Computed properties of Sc3Pt2Ga3 (P-62m)

The starting structure is a calculated one from the Alexandria database (agm002313770).

r2SCAN: meta-GGA DFT (our DFT code), gave the structure
HSE06: hybrid DFT (our DFT code), at the r2SCAN geometry
PBEsol: plane-wave DFT (our DFT code), relaxed for itself
MACE-MPA-0: machine-learned potential, relaxed for itself

Computing times, on virtual CPUs of a shared AMD EPYC server
Method | k-points | One run
r2SCAN (our DFT code) | 6×6×11 | 69 s on 1 CPU
r2SCAN (VASP) | 6×6×11 | not given
PBEsol (our DFT code) | 6×6×11 | 54 s on 1 CPU
mTASK (VASP) | 6×6×11 | not given
r2SCAN+SOC (our DFT code) | 6×6×11 | 1.7 min on 2 CPUs
HSE06 (our DFT code) | 6×6×10 | 2.4 min on 8 CPUs
HSE12 (our DFT code) | 6×6×10 | 2.1 min on 8 CPUs
MACE-MPA-0 | n/a | under 1 s on 1 CPU
One run is the wall time to compute the 8-atom cell from scratch, at fixed geometry with those k-points, plus any analysis of its bands, orbitals and charges, which differs between methods.

HSE06 tends to make a metal's bands too wide and its moments too large, so a GGA is often nearer to measurement. The density of states is a broadened average over interpolated bands, and can be 20% or more from the value at the Fermi level itself.

Formation energy (eV/atom): r2SCAN gives −0.968, PBEsol gives −0.908, MACE-MPA-0 gives −0.908
Volume per atom (Å³): r2SCAN gives 18.21, PBEsol gives 17.82, MACE-MPA-0 gives 18.59
Bulk modulus (GPa): PBEsol gives 109, MACE-MPA-0 gives 87
Density of states at E_F (states/eV per atom): r2SCAN gives 0.53, HSE06 gives 0.44, PBEsol gives 0.57
Shear modulus (GPa): PBEsol gives 44, MACE-MPA-0 gives 38
Debye temperature from elasticity (K): PBEsol gives 290, MACE-MPA-0 gives 269
Highest phonon at Γ (cm⁻¹): PBEsol gives 282, MACE-MPA-0 gives 246

It has no band gap in r2SCAN. It has none in HSE06 or HSE12 either.

At 0 K, PBEsol finds no imaginary vibration at the zone centre, though MACE-MPA-0 finds it unstable, with imaginary vibration in a supercell of 32 atoms (down to 68i cm⁻¹).

The crystal is hexagonal (P-62m). Its primitive cell in POSCAR format:
Sc3Pt2Ga3
1.0
7.0724 0 0
-3.5362 6.1249 0
0 0 3.363
Sc Ga Pt
3 3 2
Direct
0.408 0 0
0.592 0.592 0
0 0.408 0
0.7688 0 0.5
0.2312 0.2312 0.5
0 0.7688 0.5
0.3333 0.6667 0.5
0.6667 0.3333 0.5